Relaxed structures: S4O15I2

The amount of Se in S4O15I2 was varied, by putting it in place of one I atom (site 1 of 2) in cells of 63 and 42 atoms. In each cell the atoms and the lattice relaxed.

S4O15I2 (P1), relaxed in r2SCAN+D3(BJ):
21
Lattice="5.36 -0.0376 0.0031 -2.1995 6.3486 -0.0131 -0.678 -1.2462 8.9035" pbc="T T T"
S -0.003 -0.004 0.033
O -0.85 3.464 0.255
S 3.106 3.459 0.451
O 0.041 0.237 1.432
O 2.891 3.699 1.981
O 0.496 4.897 2.546
O 2.634 0.917 2.787
I 1.209 3.097 2.965
S 2.702 -0.251 3.63
O -0.68 2.852 4.105
O 1.361 -0.436 4.316
O 3.805 -0.405 4.519
S -0.732 2.621 5.6
O 0.262 1.67 6.023
O 3.271 2.445 6.013
O -0.097 3.976 6.224
I 1.053 -0.728 6.419
O 3.886 -0.498 8.06
O -1.454 4.944 8.386
O 1.829 3.565 8.7
O 1.545 1.215 8.87

S4O15I2 (P1), relaxed in rVV10:
21
Lattice="5.3622 0.0082 -0.046 -2.1457 6.392 0.017 -0.7706 -1.2502 8.9819" pbc="T T T"
S 5.321 0.05 -0.011
O -0.762 3.507 0.231
S 3.179 3.528 0.406
O -0.034 0.298 1.452
O 3.001 3.756 1.982
O 0.502 4.98 2.549
O 2.589 0.986 2.775
I 1.28 3.13 2.967
S 2.634 -0.214 3.631
O -0.638 2.736 4.159
O 1.253 -0.386 4.294
O 3.733 -0.365 4.556
S -0.755 2.591 5.679
O 3.215 2.493 6.006
O 0.225 1.641 6.219
O -0.099 3.984 6.278
I 0.974 -0.72 6.455
O 3.751 -0.426 8.051
O -1.491 5.045 8.525
O 1.755 3.649 8.746
O 1.513 1.258 8.918

S4O15I2 (P1), relaxed in HSE06+D3(BJ):
21
Lattice="5.3843 -0.0009 -0.0002 -2.1662 6.3225 -0.0204 -0.6952 -1.2608 8.8791" pbc="T T T"
S 3.208 6.314 -0.009
O -0.838 3.441 0.281
S 3.147 3.484 0.458
O 0.033 0.256 1.398
O 2.902 3.728 1.97
O 0.525 4.878 2.558
O 2.64 0.918 2.815
I 1.252 3.106 2.951
S 2.707 -0.254 3.638
O -0.594 2.825 4.079
O 1.38 -0.437 4.331
O 3.808 -0.423 4.514
S -0.71 2.616 5.564
O 3.307 2.498 5.922
O 0.24 1.653 6.03
O -0.1 3.958 6.192
I 1.036 -0.729 6.399
O 3.885 -0.499 8.005
O -1.455 4.912 8.328
O 1.883 3.566 8.671
O 1.577 1.231 8.847

Se substituting for I (site 1 of 2) in S4O15I2 (P1), 16.7% Se, spin-polarized, relaxed in r2SCAN+D3(BJ):
63
Lattice="7.5451 -6.3425 -0.0209 -4.6392 1.2633 -8.8513 8.5321 6.2629 -0.0413" pbc="T T T"
S 0.703 1.203 -8.844
O 2.048 -1.679 -8.584
O 7.422 -1.674 -8.612
O 5.225 4.651 -8.63
S 0.642 -1.639 -8.409
S 6.019 -1.631 -8.412
S 3.821 4.672 -8.437
O 6.234 1.504 -7.595
O 11.377 1.447 -7.533
O 0.736 1.44 -7.446
O 0.416 -1.368 -6.88
O 5.786 -1.355 -6.909
O 3.6 4.93 -6.91
O -2.023 -0.163 -6.301
O 3.405 -0.21 -6.32
O 8.763 -0.221 -6.333
O 5.506 -4.13 -6.119
O 8.749 2.147 -6.065
O 3.358 2.159 -6.131
I 4.108 -2.026 -5.889
I 1.923 4.315 -5.925
I 7.269 4.34 -5.935
S 3.412 0.996 -5.275
S 8.792 0.965 -5.244
S -1.976 1.061 -5.216
O 2.255 -2.276 -4.773
O 7.573 -2.265 -4.8
O 5.362 4.073 -4.759
O 2.064 0.839 -4.594
O 7.433 0.801 -4.577
O 12.825 0.849 -4.53
O -0.807 0.898 -4.413
O 4.506 0.86 -4.371
O 9.879 0.764 -4.345
S 2.167 -2.489 -3.264
S 7.517 -2.505 -3.31
S 5.313 3.872 -3.277
O 9.32 3.679 -2.953
O 8.522 -3.445 -2.884
O 6.163 -2.658 -2.897
O 3.119 -3.442 -2.795
O 6.281 2.922 -2.813
O 3.965 3.824 -2.822
O 8.145 -1.152 -2.673
O 2.791 -1.114 -2.662
O 5.997 5.277 -2.699
I 1.734 0.522 -2.505
I 7.094 0.485 -2.495
Se 12.584 0.369 -2.424
O 9.996 0.731 -1.027
O 6.681 -5.595 -0.944
O 4.554 0.731 -0.875
O 12.178 -0.316 -0.711
O 6.77 -0.219 -0.523
O 1.368 -0.141 -0.518
O 10.078 -1.527 -0.27
O 7.844 4.742 -0.262
O 4.69 -1.56 -0.23
O 9.764 -3.875 -0.057
S 10.749 -0.063 -0.122
S 16.011 -0.087 -0.074
O 12.938 2.349 -0.072
O 7.593 2.39 -0.054

Se substituting for I (site 1 of 2) in S4O15I2 (P1), 16.7% Se, spin-polarized, relaxed in rVV10:
63
Lattice="7.4916 -6.3324 -0.0851 -4.5582 1.2289 -8.8828 8.6052 6.4117 -0.1123" pbc="T T T"
S 0.76 1.266 -8.917
O 7.551 -1.623 -8.77
O 5.421 4.778 -8.786
O 2.157 -1.673 -8.711
S 4.001 4.768 -8.566
S 0.734 -1.645 -8.509
S 6.131 -1.595 -8.539
O 6.273 1.625 -7.683
O 11.384 1.635 -7.696
O 0.754 1.515 -7.499
O 5.928 -1.331 -6.998
O 3.81 5.017 -6.996
O 0.546 -1.38 -6.931
O 8.805 -0.112 -6.474
O 3.444 -0.148 -6.42
O 6.592 6.233 -6.448
O 5.502 -4.101 -6.224
O 3.424 2.251 -6.224
O 8.811 2.289 -6.199
I 7.441 4.439 -6.059
I 4.197 -2.027 -5.984
I 2.097 4.368 -6.007
S 3.447 1.058 -5.353
S 8.831 1.079 -5.364
S -1.959 1.055 -5.232
O 7.666 -2.366 -4.895
O 2.319 -2.412 -4.835
O 5.501 3.997 -4.829
O 2.06 0.932 -4.689
O 7.435 0.94 -4.709
O 12.828 1.043 -4.693
O -0.786 0.886 -4.403
O 4.539 0.918 -4.416
O 9.921 0.879 -4.438
S 7.531 -2.502 -3.379
S 2.175 -2.546 -3.297
S 5.375 3.891 -3.325
O 9.365 3.817 -3.099
O 6.136 -2.594 -3.013
O 3.988 3.883 -2.916
O 8.499 -3.449 -2.813
O 8.195 -1.108 -2.779
O 11.698 2.899 -2.84
O 6.079 5.357 -2.793
O 2.833 -1.136 -2.724
O 6.322 2.956 -2.725
Se 12.581 0.48 -2.557
I 7.125 0.569 -2.577
I 1.758 0.544 -2.548
O 6.577 -5.561 -1.068
O 9.988 0.865 -1.14
O 4.524 0.814 -0.956
O 12.209 -0.175 -0.764
O 1.362 -0.072 -0.492
O 6.783 -0.11 -0.534
O 10.061 -1.425 -0.361
O 7.879 4.883 -0.356
O 4.657 -1.512 -0.286
S 10.741 0.074 -0.198
S 15.982 0.116 -0.222
O 13.004 2.507 -0.191
O 9.778 -3.818 -0.148
O 7.689 2.488 -0.137

Se substituting for I (site 1 of 2) in S4O15I2 (P1), 16.7% Se, spin-polarized, relaxed in HSE06+D3(BJ):
63
Lattice="7.5399 -6.2819 -0.0148 -4.6525 1.2399 -8.8215 8.6217 6.3167 -0.051" pbc="T T T"
S 0.712 1.219 -8.836
O 7.438 -1.615 -8.558
O 5.283 4.684 -8.57
O 2.039 -1.659 -8.532
S 0.639 -1.607 -8.37
S 6.04 -1.563 -8.376
S 3.884 4.713 -8.397
O 6.265 1.57 -7.589
O 11.432 1.553 -7.539
O 0.743 1.477 -7.448
O 0.385 -1.335 -6.86
O 5.778 -1.291 -6.887
O 3.628 4.975 -6.89
O 3.414 -0.186 -6.276
O 8.803 -0.161 -6.289
O 6.589 6.133 -6.301
O 3.388 2.18 -6.073
O 5.486 -4.097 -6.047
O 8.811 2.203 -6.017
I 4.13 -1.971 -5.874
I 1.98 4.342 -5.911
I 7.364 4.396 -5.923
S -1.974 1.026 -5.178
S 3.439 1.013 -5.239
S 8.848 1.019 -5.213
O 2.312 -2.244 -4.767
O 7.662 -2.206 -4.794
O 5.498 4.094 -4.76
O 2.108 0.859 -4.547
O 7.506 0.863 -4.533
O 12.931 0.916 -4.476
O -0.802 0.854 -4.395
O 4.536 0.854 -4.354
O 9.937 0.801 -4.332
S 2.17 -2.448 -3.27
S 7.548 -2.427 -3.313
S 5.38 3.911 -3.287
O 9.408 3.79 -3.012
O 8.505 -3.386 -2.85
O 6.184 -2.552 -2.948
O 4.018 3.871 -2.896
O 11.706 2.902 -2.827
O 6.307 2.952 -2.781
O 2.772 -1.089 -2.657
O 8.158 -1.089 -2.672
O 6.028 5.295 -2.692
I 1.737 0.539 -2.493
I 7.13 0.541 -2.483
Se 12.622 0.449 -2.428
O 6.659 -5.567 -0.964
O 10.042 0.788 -1.041
O 4.579 0.754 -0.903
O 12.214 -0.226 -0.725
O 6.784 -0.168 -0.545
O 1.347 -0.131 -0.54
O 10.142 -1.446 -0.263
O 7.949 4.795 -0.265
O 4.733 -1.51 -0.227
O 9.81 -3.78 -0.058
S 10.799 0.011 -0.135
S 16.083 0.019 -0.099
O 7.679 2.458 -0.051
O 13.043 2.468 -0.08

Se substituting for I (site 1 of 2) in S4O15I2 (P1), 25% Se, spin-polarized, relaxed in r2SCAN+D3(BJ):
42
Lattice="3.1877 6.2829 -0.0263 7.54 -6.3164 -0.0412 -4.619 1.2492 -8.8088" pbc="T T T"
O 2.073 -1.667 -8.558
O -0.111 4.644 -8.554
S 0.667 -1.62 -8.388
S -1.515 4.668 -8.354
O 0.884 1.498 -7.561
O 6.044 1.47 -7.483
O 5.8 -1.383 -6.879
O 0.422 -1.32 -6.875
O -2.008 -0.178 -6.264
O 3.42 -0.197 -6.29
O -2.007 2.196 -6.077
O 3.424 2.175 -6.052
I 4.116 -2.016 -5.884
I 1.949 4.344 -5.895
S -1.956 1.048 -5.192
S 3.459 0.996 -5.221
O 2.239 -2.252 -4.758
O 0.057 4.061 -4.733
O 2.1 0.859 -4.549
O 7.487 0.9 -4.515
O -0.797 0.888 -4.374
O 4.546 0.803 -4.32
S 2.156 -2.487 -3.259
S 7.525 -2.429 -3.286
O 6.168 -2.474 -2.858
O 3.968 3.695 -2.919
O 6.301 2.841 -2.827
O 8.196 -1.016 -2.726
O 0.945 2.947 -2.747
O 2.788 -1.121 -2.633
I 1.744 0.515 -2.473
Se 7.225 0.414 -2.442
O 6.675 -5.577 -0.951
O 4.631 0.749 -1.036
O 6.815 -0.289 -0.719
O 1.362 -0.165 -0.503
O 4.715 -1.518 -0.293
O 2.49 4.755 -0.233
S 10.653 -0.057 -0.066
S 5.391 -0.041 -0.134
O 7.591 2.413 -0.082
O 2.236 2.403 -0.021

Se substituting for I (site 1 of 2) in S4O15I2 (P1), 25% Se, spin-polarized, relaxed in rVV10:
42
Lattice="3.2663 6.3777 -0.0453 7.4832 -6.2886 -0.1117 -4.541 1.1971 -8.843" pbc="T T T"
O 2.173 -1.683 -8.664
O 0.085 4.703 -8.654
S 0.749 -1.637 -8.476
S -1.336 4.692 -8.43
O 0.932 1.558 -7.609
O 6.049 1.604 -7.604
O 5.944 -1.339 -6.986
O 0.533 -1.342 -6.916
O 3.454 -0.138 -6.392
O 1.248 6.167 -6.337
O -1.941 2.199 -6.138
O 3.498 2.267 -6.145
I 4.216 -2.008 -5.993
I 2.11 4.368 -5.963
S 3.502 1.058 -5.299
S -1.924 1.035 -5.22
O 2.313 -2.385 -4.821
O 0.185 3.913 -4.75
O 2.111 0.961 -4.636
O 7.511 1.084 -4.627
O -0.756 0.86 -4.385
O 4.597 0.857 -4.378
S 7.522 -2.439 -3.354
S 2.162 -2.54 -3.295
O 6.129 -2.431 -2.967
O 4.017 3.789 -3.019
O 8.226 -0.966 -2.859
O 6.346 2.868 -2.77
O 2.831 -1.139 -2.693
O 0.968 2.924 -2.604
I 1.773 0.54 -2.508
Se 7.241 0.495 -2.544
O 6.566 -5.523 -1.082
O 4.628 0.846 -1.101
O 6.847 -0.195 -0.734
O 1.355 -0.093 -0.476
O 4.688 -1.456 -0.339
O 2.529 4.846 -0.278
S 5.395 0.06 -0.169
S 10.623 0.109 -0.169
O 2.336 2.45 -0.054
O 7.65 2.53 -0.142

Se substituting for I (site 1 of 2) in S4O15I2 (P1), 25% Se, spin-polarized, relaxed in HSE06+D3(BJ):
42
Lattice="3.2483 6.3024 -0.032 7.5342 -6.2602 -0.0342 -4.6347 1.2246 -8.7811" pbc="T T T"
O -2.345 3.658 -8.795
O 2.06 -1.645 -8.518
O -0.089 4.639 -8.489
S 0.66 -1.586 -8.359
S -1.488 4.67 -8.311
O 0.885 1.531 -7.556
O 6.066 1.532 -7.48
O 0.391 -1.292 -6.863
O 5.786 -1.325 -6.847
O 1.231 6.11 -6.254
O 3.426 -0.178 -6.243
O -2.017 2.174 -6.016
O 3.449 2.189 -5.996
I 4.128 -1.969 -5.861
I 2.014 4.372 -5.887
S -1.95 1.019 -5.16
S 3.482 1.008 -5.184
O 2.283 -2.219 -4.749
O 0.164 4.057 -4.733
O 2.143 0.874 -4.497
O 7.568 0.934 -4.462
O -0.786 0.845 -4.366
O 4.575 0.797 -4.305
S 2.153 -2.449 -3.261
S 7.561 -2.366 -3.291
O 4.022 3.768 -2.964
O 6.193 -2.403 -2.922
O 6.324 2.884 -2.818
O 8.198 -0.974 -2.71
O 0.945 2.943 -2.725
O 2.765 -1.101 -2.624
I 1.746 0.529 -2.455
Se 7.24 0.457 -2.441
O 6.652 -5.553 -0.963
O 4.654 0.778 -1.05
O 6.827 -0.23 -0.73
O 1.34 -0.157 -0.519
O 4.754 -1.465 -0.289
O 2.562 4.771 -0.228
S 5.415 0.002 -0.147
S 10.694 0.009 -0.079
O 7.665 2.501 -0.095
